Orthorhombic WRuCoSi3 from first principles

WRuCoSi3 was derived from MoRuCoSi3 (Pmm2; itself made from CoSi2 by substitution) by replacing Mo by W.

How was it computed?
The geometry is from r2SCAN (VASP, 500 eV cutoff) under symmetry constraints. Single-point runs followed with the hybrid HSE06 (VASP). Values from PBEsol (GPAW) and the machine-learned potential PET-OMat-S follow a separate relaxation.

Computing times, on virtual CPUs of a shared AMD EPYC server
Method | k-points | One run
r2SCAN (VASP) | 9×9×6 | not given
r2SCAN (GPAW) | 9×9×6 | 3.2 min on 8 CPUs
PBEsol (GPAW) | 9×9×6 | 2.1 min on 4 CPUs
MS2 (VASP) | 9×9×6 | not given
M11-L (VASP) | 9×9×6 | not given
HSE06 (VASP) | 8×8×6 | not given
HSEsol (VASP) | 8×8×6 | not given
PET-OMat-S | n/a | under 1 s on 1 CPU
One run is the wall time to compute the 6-atom cell from scratch, at fixed geometry with those k-points, plus any analysis of its bands, orbitals and charges, which differs between methods. HSE06 (VASP) takes its exact exchange from every second k-point along each axis. HSEsol (VASP) takes its exact exchange from every second k-point along each axis.

The properties listed below are for a state with no moment on Co. HSE06 tends to make a metal's bands too wide and its moments too large, so a GGA is often nearer to measurement. The density of states is a broadened average over interpolated bands, and can be 20% or more from the value at the Fermi level itself.

Where are the atoms?
data_WRuCoSi3
_symmetry_space_group_name_H-M 'Pmm2'
_symmetry_Int_Tables_number 25
_cell_length_a 3.874
_cell_length_b 3.948
_cell_length_c 5.727
_cell_angle_alpha 90
_cell_angle_beta 90
_cell_angle_gamma 90
loop_
_atom_site_label
_atom_site_fract_x
_atom_site_fract_y
_atom_site_fract_z
Si1 0.5 0 0.7647
Si2 0 0.5 0.2275
Si3 0 0.5 0.7671
Co1 0 0 0.0012
W1 0.5 0 0.2425
Ru1 0.5 0.5 0.4969

What does the calculation predict?
Formation energy (eV/atom): r2SCAN gives −0.230, PBEsol gives −0.304, PET-OMat-S gives −0.242
Volume per atom (Å³): r2SCAN gives 14.60, PBEsol gives 14.52, PET-OMat-S gives 14.84
Bulk modulus (GPa): PET-OMat-S gives 184
Density of states at E_F (states/eV per atom): r2SCAN gives 0.41, HSE06 gives 0.28, PBEsol gives 0.43

It has no band gap in r2SCAN. It has none in HSE06 or HSEsol either.

What is known of its stability?
At 0 K, PET-OMat-S finds no imaginary vibration in a supercell of 48 atoms.